Computed properties of MgCd2Cl6 (P-31m)

MgCd2Cl6 was modelled from MgI2 (P-3m1) by replacing I by Cl, then replacing 66.7% of the Mg by Cd in an ordered pattern.

Method
PBE+D3(BJ): plane-wave DFT (Quantum ESPRESSO), gave the structure
PBE0: hybrid DFT (VASP), at the PBE+D3(BJ) geometry
SevenNet-0+D3(BJ): machine-learned potential, relaxed for itself

Computing times, on virtual CPUs of a shared server
Method | k-points | One run
PBE+D3(BJ) (Quantum ESPRESSO) | 4×4×4 | 2.3 min on 1 CPU
PBE0 (VASP) | 2×3×3 | not given
SevenNet-0+D3(BJ) | n/a | under 1 s on 1 CPU
One run is the wall time to compute the 9-atom cell from scratch, at fixed geometry with those k-points, plus any analysis of its bands, orbitals and charges, which differs between methods.

Structure
The crystal is trigonal (P-31m). Its primitive cell in fractional coordinates:
a, b, c = 5.863, 6.542, 6.542 Å; α, β, γ = 120°, 90°, 90°
Cd 0 0 0
Cd 0 0.3333 0.6667
Mg 0 0.6667 0.3333
Cl 0.2428 0.3482 0.0149
Cl 0.2428 0.6667 0.6518
Cl 0.2428 0.9851 0.3333
Cl 0.7572 0.9851 0.6518
Cl 0.7572 0.3482 0.3333
Cl 0.7572 0.6667 0.0149

Properties
Band gap (eV): PBE+D3(BJ) gives 3.76, PBE0 gives 5.89
Formation energy (eV/atom): PBE+D3(BJ) gives −1.481, SevenNet-0+D3(BJ) gives −1.508
Volume per atom (Å³): PBE+D3(BJ) gives 24.15, SevenNet-0+D3(BJ) gives 24.70
Mean static permittivity: PBE+D3(BJ) gives 6.6
Bulk modulus (GPa): PBE+D3(BJ) gives 21, SevenNet-0+D3(BJ) gives 19

In PBE+D3(BJ) the gap is indirect; the valence edge is mainly Cl p.

Stability
At 0 K, PBE+D3(BJ) finds no imaginary vibration at the zone centre. Its PBE+D3(BJ) energy of mixing from MgCl2 and CdCl2 in the P-3m1 structure is +7 meV/atom.